Relaxed structures: Mo2SSeTe2

One point defect at a time was put into a sheet of Mo2SSeTe2: Mo vacancy (next to 1 S, 2 Se and 3 Te); Se vacancy; Te vacancy (site 2 of 2). The perfect cell has 36 atoms. Its lattice was held, and the atoms relaxed.

A sheet of Mo2SSeTe2, relaxed in HSE06:
36
Lattice="11.5564 0 0 -5.7782 10.0715 0 0 0 16.8872" pbc="T T F"
Te 3.847 0 6.563
Te 9.625 0 6.563
Te 3.847 3.357 6.563
Te 9.625 3.357 6.563
Te -1.932 6.714 6.563
Te 3.847 6.714 6.563
Se 0.966 1.679 6.877
Se 6.744 1.679 6.877
Se 0.966 5.036 6.877
Se 6.744 5.036 6.877
Se -4.812 8.393 6.877
Se 0.966 8.393 6.877
Mo 5.755 0 8.465
Mo 11.533 0 8.465
Mo 2.91 1.679 8.463
Mo 8.688 1.679 8.463
Mo -0.023 3.357 8.465
Mo 5.755 3.357 8.465
Mo -2.869 5.036 8.463
Mo 2.91 5.036 8.463
Mo -0.023 6.714 8.465
Mo 5.755 6.714 8.465
Mo -2.869 8.393 8.463
Mo 2.91 8.393 8.463
S 3.851 0 9.901
S 9.63 0 9.901
S -1.927 3.357 9.901
S 3.851 3.357 9.901
S -1.927 6.714 9.901
S 3.851 6.714 9.901
Te 0.964 1.679 10.342
Te 6.742 1.679 10.342
Te 0.964 5.036 10.342
Te 6.742 5.036 10.342
Te -4.815 8.393 10.342
Te 0.964 8.393 10.342

A sheet of Mo2SSeTe2, relaxed in r2SCAN+D3(BJ):
36
Lattice="11.6347 0 0 -5.8174 10.1405 0 0 0 16.8872" pbc="T T F"
Te 3.873 0 6.548
Te 9.69 0 6.548
Te 3.873 3.38 6.548
Te 9.69 3.38 6.548
Te -1.945 6.76 6.548
Te 3.873 6.76 6.548
Se 0.973 1.69 6.875
Se 6.79 1.69 6.875
Se 0.973 5.07 6.875
Se 6.79 5.07 6.875
Se -4.844 8.45 6.875
Se 0.973 8.45 6.875
Mo 5.793 0 8.465
Mo 11.61 0 8.465
Mo 2.93 1.69 8.463
Mo 8.748 1.69 8.463
Mo -0.025 3.38 8.465
Mo 5.793 3.38 8.465
Mo -2.887 5.07 8.463
Mo 2.93 5.07 8.463
Mo -0.025 6.76 8.465
Mo 5.793 6.76 8.465
Mo -2.887 8.45 8.463
Mo 2.93 8.45 8.463
S 3.877 0 9.903
S 9.695 0 9.903
S -1.94 3.38 9.903
S 3.877 3.38 9.903
S -1.94 6.76 9.903
S 3.877 6.76 9.903
Te 0.971 1.69 10.355
Te 6.788 1.69 10.355
Te 0.971 5.07 10.355
Te 6.788 5.07 10.355
Te -4.847 8.45 10.355
Te 0.971 8.45 10.355

A neutral Mo vacancy (next to 1 S, 2 Se and 3 Te) in a sheet of Mo2SSeTe2, 36-atom cell, spin-polarized, relaxed in HSE06:
35
Lattice="11.5564 0 0 -5.7782 10.0715 0 0 0 16.8872" pbc="T T F"
Te 3.859 0 6.526
Te 3.858 3.385 6.54
Te -1.92 6.686 6.54
Te 9.757 0 6.632
Te 9.633 3.332 6.577
Te 3.854 6.739 6.577
Se 0.944 1.635 6.925
Se 6.744 1.692 6.857
Se 0.972 5.01 6.891
Se 6.75 5.061 6.891
Se -4.834 8.436 6.925
Se 0.966 8.379 6.857
Mo 5.764 0 8.438
Mo 2.944 1.693 8.433
Mo -2.834 8.379 8.433
Mo 8.642 1.693 8.477
Mo -0.021 3.324 8.478
Mo 5.753 3.373 8.468
Mo -2.855 5.04 8.471
Mo 2.923 5.031 8.471
Mo -0.025 6.699 8.468
Mo 5.757 6.748 8.478
Mo 2.864 8.378 8.477
S 3.862 0 9.854
S 9.541 0 9.859
S 9.617 3.338 9.912
S 3.852 3.35 9.901
S -1.926 6.721 9.901
S 3.839 6.733 9.912
Te 0.948 1.485 10.306
Te 6.71 1.68 10.346
Te 0.932 8.391 10.346
Te -4.831 8.586 10.306
Te 0.98 4.984 10.361
Te 6.759 5.088 10.361

A neutral Mo vacancy (next to 1 S, 2 Se and 3 Te) in a sheet of Mo2SSeTe2, 36-atom cell, spin-polarized, relaxed in PBEsol (doubtful):
35
Lattice="11.4909 0 0 -5.7454 10.0217 0 0 0 16.8872" pbc="T T F"
Te 3.847 0 6.497
Te 9.559 3.326 6.55
Te 3.835 3.363 6.525
Te -1.911 6.659 6.525
Te 3.814 6.696 6.55
Te 9.861 0 6.669
Se 0.91 1.625 6.908
Se 6.736 1.678 6.859
Se 0.955 4.988 6.866
Se 6.7 5.034 6.866
Se 0.99 8.344 6.859
Se 6.655 8.397 6.908
Mo 5.736 0 8.439
Mo 2.901 1.671 8.417
Mo -2.845 8.351 8.417
Mo 8.638 1.69 8.502
Mo -0.059 3.328 8.469
Mo 5.726 3.361 8.462
Mo -2.858 5.021 8.476
Mo 2.888 5.001 8.476
Mo -0.02 6.661 8.462
Mo 5.686 6.694 8.469
Mo 2.893 8.332 8.502
S 3.824 0 9.849
S 9.545 0 9.876
S 3.816 3.313 9.898
S 9.558 3.352 9.943
S -1.93 6.709 9.898
S 3.812 6.67 9.943
Te 0.923 1.51 10.318
Te -4.822 8.511 10.318
Te 6.683 1.673 10.362
Te 0.959 4.948 10.378
Te 6.705 5.074 10.378
Te 0.937 8.348 10.362

A neutral Mo vacancy (next to 1 S, 2 Se and 3 Te) in a sheet of Mo2SSeTe2, 36-atom cell, spin-polarized, relaxed in r2SCAN:
35
Lattice="11.6969 0 0 -5.8485 10.1886 0 0 0 16.8872" pbc="T T F"
Te 3.9 0 6.509
Te 3.907 3.43 6.529
Te -1.942 6.759 6.529
Te 9.858 0 6.601
Te 9.754 3.366 6.567
Te 3.906 6.822 6.567
Se 0.958 1.661 6.935
Se 6.823 1.711 6.862
Se 0.987 5.074 6.896
Se 6.836 5.115 6.896
Se -4.891 8.528 6.935
Se 0.975 8.478 6.862
Mo 5.825 0 8.438
Mo 2.974 1.715 8.427
Mo -2.874 8.474 8.427
Mo 8.748 1.706 8.478
Mo -0.017 3.365 8.482
Mo 5.821 3.412 8.47
Mo -2.887 5.093 8.473
Mo 2.961 5.096 8.473
Mo -0.028 6.777 8.47
Mo 5.832 6.823 8.482
Mo 2.899 8.482 8.478
S 3.899 0 9.844
S 9.659 0 9.846
S 3.896 3.389 9.894
S 9.74 3.373 9.911
S -1.952 6.799 9.894
S 3.891 6.816 9.911
Te 0.967 1.519 10.327
Te -4.882 8.67 10.327
Te 6.789 1.697 10.356
Te 0.995 5.045 10.374
Te 6.844 5.144 10.374
Te 0.941 8.492 10.356

A neutral Mo vacancy (next to 1 S, 2 Se and 3 Te) in a sheet of Mo2SSeTe2, 36-atom cell, spin-polarized, relaxed in r2SCAN+D3(BJ):
35
Lattice="11.6347 0 0 -5.8174 10.1405 0 0 0 16.8872" pbc="T T F"
Te 3.882 0 6.505
Te 3.884 3.408 6.526
Te -1.934 6.733 6.526
Te 9.849 0 6.611
Te 9.698 3.355 6.562
Te 3.88 6.785 6.562
Se 0.942 1.648 6.926
Se 6.797 1.701 6.859
Se 0.977 5.048 6.889
Se 6.795 5.093 6.889
Se 0.979 8.44 6.859
Se 6.759 8.493 6.926
Mo 5.798 0 8.437
Mo 2.952 1.701 8.426
Mo -2.866 8.44 8.426
Mo 8.713 1.7 8.481
Mo -0.025 3.35 8.48
Mo 5.791 3.395 8.468
Mo -2.877 5.073 8.472
Mo 2.941 5.067 8.472
Mo -0.027 6.745 8.468
Mo 5.793 6.791 8.48
Mo 2.896 8.441 8.481
S 3.879 0 9.848
S 9.619 0 9.861
S 3.873 3.367 9.896
S 9.685 3.364 9.918
S -1.944 6.773 9.896
S 3.868 6.777 9.918
Te 0.956 1.51 10.331
Te -4.861 8.631 10.331
Te 6.758 1.69 10.358
Te 0.985 5.018 10.376
Te 6.803 5.123 10.376
Te 0.94 8.451 10.358

A neutral Se vacancy in a sheet of Mo2SSeTe2, 36-atom cell, relaxed in HSE06:
35
Lattice="11.5564 0 0 -5.7782 10.0715 0 0 0 16.8872" pbc="T T F"
Te 3.951 0.041 6.568
Te 9.533 0.048 6.571
Te 3.951 3.316 6.568
Te 9.533 3.309 6.571
Te -1.948 6.69 6.556
Te 3.83 6.739 6.556
Se 0.996 1.679 6.872
Se 0.966 5.022 6.854
Se 6.737 4.969 6.893
Se -4.813 8.406 6.854
Se 0.959 8.46 6.893
Mo 11.519 0.012 8.443
Mo -0.037 3.346 8.443
Mo 2.921 5.029 8.439
Mo -0.026 6.713 8.444
Mo 5.752 6.715 8.444
Mo -2.857 8.4 8.439
Mo 5.807 0.074 8.519
Mo 2.965 1.679 8.468
Mo 8.58 1.679 8.507
Mo 5.807 3.283 8.519
Mo 8.667 4.999 8.47
Mo 2.889 8.43 8.47
S 9.618 0.047 9.908
S 9.618 3.31 9.908
S 3.887 3.371 9.904
S -1.931 6.71 9.874
S 3.847 6.719 9.874
S -1.891 10.057 9.904
Te 0.974 1.679 10.312
Te 0.964 5.029 10.311
Te 6.712 5.03 10.346
Te -4.814 8.399 10.311
Te 0.934 8.399 10.346
Te 6.741 1.679 10.437

A neutral Se vacancy in a sheet of Mo2SSeTe2, 36-atom cell, relaxed in PBEsol:
35
Lattice="11.4909 0 0 -5.7454 10.0217 0 0 0 16.8872" pbc="T T F"
Te -1.939 6.658 6.541
Te 3.806 6.704 6.541
Te 3.926 0.039 6.555
Te 9.483 0.047 6.556
Te 3.926 3.301 6.555
Te 9.483 3.294 6.556
Se 0.961 4.997 6.836
Se -4.784 8.365 6.836
Se 0.995 1.67 6.86
Se 6.699 4.947 6.877
Se 0.954 8.415 6.877
Mo 11.455 0.008 8.44
Mo -0.036 3.333 8.44
Mo 2.901 5.003 8.445
Mo -0.024 6.678 8.441
Mo 5.722 6.685 8.441
Mo -2.845 8.359 8.445
Mo 5.774 0.073 8.515
Mo 2.949 1.67 8.476
Mo 8.53 1.67 8.506
Mo 5.774 3.268 8.515
Mo 8.619 4.975 8.474
Mo 2.874 8.387 8.474
S 9.565 0.047 9.917
S 9.565 3.293 9.917
S 3.864 3.356 9.916
S -1.92 6.677 9.885
S 3.826 6.685 9.885
S -1.882 10.006 9.916
Te 0.966 1.67 10.328
Te 0.957 5.005 10.329
Te -4.789 8.357 10.329
Te 6.675 5.007 10.358
Te 0.929 8.355 10.358
Te 6.703 1.67 10.455

A neutral Se vacancy in a sheet of Mo2SSeTe2, 36-atom cell, relaxed in r2SCAN:
35
Lattice="11.6969 0 0 -5.8485 10.1886 0 0 0 16.8872" pbc="T T F"
Te -1.971 6.769 6.543
Te 3.877 6.816 6.543
Te 4.002 0.043 6.557
Te 9.646 0.051 6.56
Te 9.646 3.346 6.56
Te 4.002 3.353 6.557
Se 1.008 1.698 6.876
Se 6.819 5.027 6.896
Se 0.977 5.081 6.857
Se -4.871 8.504 6.857
Se 0.971 8.558 6.896
Mo 11.656 0.011 8.444
Mo -0.041 3.385 8.444
Mo 2.959 5.087 8.438
Mo -0.029 6.791 8.445
Mo 5.82 6.794 8.445
Mo -2.89 8.497 8.438
Mo 5.877 0.073 8.521
Mo 3.003 1.698 8.467
Mo 8.685 1.698 8.507
Mo 5.877 3.323 8.521
Mo 8.774 5.059 8.469
Mo 2.926 8.526 8.469
S 9.735 0.043 9.906
S 3.933 3.41 9.903
S 9.735 3.353 9.906
S -1.954 6.788 9.872
S 3.894 6.797 9.872
S -1.915 10.175 9.903
Te 0.986 1.698 10.321
Te 0.976 5.087 10.32
Te -4.872 8.497 10.32
Te 6.824 1.698 10.446
Te 6.796 5.091 10.357
Te 0.948 8.494 10.357

A neutral Se vacancy in a sheet of Mo2SSeTe2, 36-atom cell, relaxed in r2SCAN+D3(BJ):
35
Lattice="11.6347 0 0 -5.8174 10.1405 0 0 0 16.8872" pbc="T T F"
Te -1.961 6.737 6.54
Te 3.857 6.784 6.54
Te 3.984 0.044 6.555
Te 9.592 0.052 6.558
Te 3.984 3.336 6.555
Te 9.592 3.329 6.558
Se 1.003 1.69 6.87
Se 6.783 5.002 6.892
Se 0.972 5.056 6.851
Se -4.845 8.465 6.851
Se 0.965 8.518 6.892
Mo 11.595 0.012 8.443
Mo -0.04 3.368 8.443
Mo 2.942 5.063 8.438
Mo -0.028 6.758 8.444
Mo 5.789 6.762 8.444
Mo -2.875 8.458 8.438
Mo 5.85 0.077 8.522
Mo 2.986 1.69 8.468
Mo 8.631 1.69 8.508
Mo 5.85 3.303 8.522
Mo 8.727 5.036 8.47
Mo 2.91 8.485 8.47
S 9.682 0.044 9.909
S 9.682 3.336 9.909
S 3.912 3.393 9.906
S -1.944 6.757 9.876
S 3.873 6.764 9.876
S -1.905 10.127 9.906
Te 0.98 1.69 10.324
Te 0.971 5.063 10.323
Te -4.847 8.458 10.323
Te 6.76 5.067 10.359
Te 0.943 8.454 10.359
Te 6.786 1.69 10.458

A neutral Te vacancy (site 2 of 2) in a sheet of Mo2SSeTe2, 36-atom cell, relaxed in HSE06:
35
Lattice="11.5564 0 0 -5.7782 10.0715 0 0 0 16.8872" pbc="T T F"
Te 3.861 3.371 6.548
Te -1.917 10.057 6.548
Te 9.634 0.016 6.563
Te 9.634 3.341 6.563
Te -1.928 6.714 6.602
Te 3.85 6.715 6.602
Se 6.746 1.679 6.726
Se 0.96 1.679 6.908
Se 0.966 5.045 6.923
Se 6.725 5.01 6.875
Se 0.947 8.418 6.875
Se 6.745 8.384 6.923
Mo 5.794 0.114 8.392
Mo 2.948 1.679 8.447
Mo 8.589 1.679 8.391
Mo 5.794 3.243 8.392
Mo 11.525 0.004 8.497
Mo -0.031 3.353 8.497
Mo 2.924 5.026 8.492
Mo 8.667 4.996 8.462
Mo -0.022 6.743 8.5
Mo 5.756 6.686 8.5
Mo -2.854 8.403 8.492
Mo 2.889 8.433 8.462
S 3.933 0.061 9.885
S 9.551 0.067 9.884
S 3.933 3.296 9.885
S 9.551 3.29 9.884
S -1.94 6.694 9.916
S 3.838 6.735 9.916
Te 6.733 4.871 10.328
Te 0.955 8.558 10.328
Te 0.999 1.679 10.352
Te 0.965 5.055 10.371
Te 6.743 8.373 10.371

A neutral Te vacancy (site 2 of 2) in a sheet of Mo2SSeTe2, 36-atom cell, relaxed in PBEsol:
35
Lattice="11.4909 0 0 -5.7454 10.0217 0 0 0 16.8872" pbc="T T F"
Te 9.581 0.012 6.549
Te -1.91 3.329 6.549
Te 3.832 3.354 6.532
Te -1.913 10.009 6.532
Te -1.917 6.683 6.588
Te 3.828 6.68 6.588
Se 6.706 1.67 6.716
Se 0.955 1.67 6.897
Se 0.963 5.02 6.906
Se 6.689 4.99 6.859
Se -4.783 8.343 6.906
Se 0.944 8.372 6.859
Mo 5.758 0.103 8.391
Mo 8.548 1.67 8.395
Mo 5.758 3.237 8.391
Mo 11.46 0 8.496
Mo 2.932 1.67 8.456
Mo -0.031 3.341 8.496
Mo 2.905 4.999 8.499
Mo 8.619 4.971 8.468
Mo -0.017 6.707 8.498
Mo 5.728 6.655 8.498
Mo -2.84 8.364 8.499
Mo 2.873 8.391 8.468
S 3.908 0.054 9.898
S 9.5 0.068 9.896
S 3.908 3.286 9.898
S 9.5 3.272 9.896
S -1.93 6.659 9.926
S 3.815 6.703 9.926
Te 6.692 4.851 10.343
Te 0.947 8.511 10.343
Te 0.994 1.67 10.367
Te 0.959 5.031 10.388
Te 6.704 8.331 10.388

A neutral Te vacancy (site 2 of 2) in a sheet of Mo2SSeTe2, 36-atom cell, relaxed in r2SCAN:
35
Lattice="11.6969 0 0 -5.8485 10.1886 0 0 0 16.8872" pbc="T T F"
Te 3.904 3.41 6.534
Te -1.944 10.174 6.534
Te 9.753 0.014 6.551
Te 9.753 3.383 6.551
Te -1.951 6.792 6.591
Te 3.897 6.792 6.591
Se 6.829 1.698 6.732
Se 0.973 1.698 6.913
Se 0.979 5.104 6.927
Se 6.809 5.071 6.877
Se 0.96 8.514 6.877
Se 6.827 8.481 6.927
Mo 5.858 0.111 8.392
Mo 2.986 1.698 8.447
Mo 8.702 1.698 8.389
Mo 5.858 3.285 8.392
Mo 11.663 0.003 8.5
Mo -0.034 3.393 8.5
Mo 2.96 5.084 8.493
Mo 8.774 5.053 8.463
Mo -0.023 6.821 8.502
Mo 5.825 6.763 8.502
Mo -2.888 8.501 8.493
Mo 2.926 8.531 8.463
S 3.98 0.06 9.883
S 9.669 0.068 9.881
S 3.98 3.336 9.883
S 9.669 3.329 9.881
S -1.964 6.772 9.914
S 3.885 6.813 9.914
Te 6.814 4.926 10.338
Te 0.966 8.659 10.338
Te 1.011 1.698 10.362
Te 0.977 5.113 10.383
Te 6.825 8.471 10.383

A neutral Te vacancy (site 2 of 2) in a sheet of Mo2SSeTe2, 36-atom cell, relaxed in r2SCAN+D3(BJ):
35
Lattice="11.6347 0 0 -5.8174 10.1405 0 0 0 16.8872" pbc="T T F"
Te 9.702 0.013 6.548
Te -1.933 3.367 6.548
Te 3.883 3.394 6.532
Te -1.935 10.126 6.532
Te -1.94 6.761 6.589
Te 3.877 6.76 6.589
Se 6.792 1.69 6.719
Se 0.967 1.69 6.908
Se 6.773 5.047 6.873
Se 0.973 5.08 6.923
Se 6.791 8.441 6.923
Se 0.955 8.474 6.873
Mo 5.83 0.114 8.391
Mo 2.968 1.69 8.448
Mo 8.651 1.69 8.387
Mo 5.83 3.266 8.391
Mo 11.602 0.003 8.499
Mo -0.033 3.377 8.499
Mo 8.727 5.03 8.464
Mo 2.944 5.06 8.494
Mo 5.795 6.731 8.503
Mo -0.022 6.79 8.503
Mo -2.873 8.461 8.494
Mo 2.91 8.491 8.464
S 3.96 0.06 9.888
S 9.616 0.07 9.885
S 3.96 3.32 9.888
S 9.616 3.311 9.885
S -1.954 6.74 9.92
S 3.864 6.781 9.92
Te 6.778 4.899 10.341
Te 0.961 8.621 10.341
Te 1.005 1.69 10.366
Te 0.971 5.09 10.386
Te 6.789 8.431 10.386
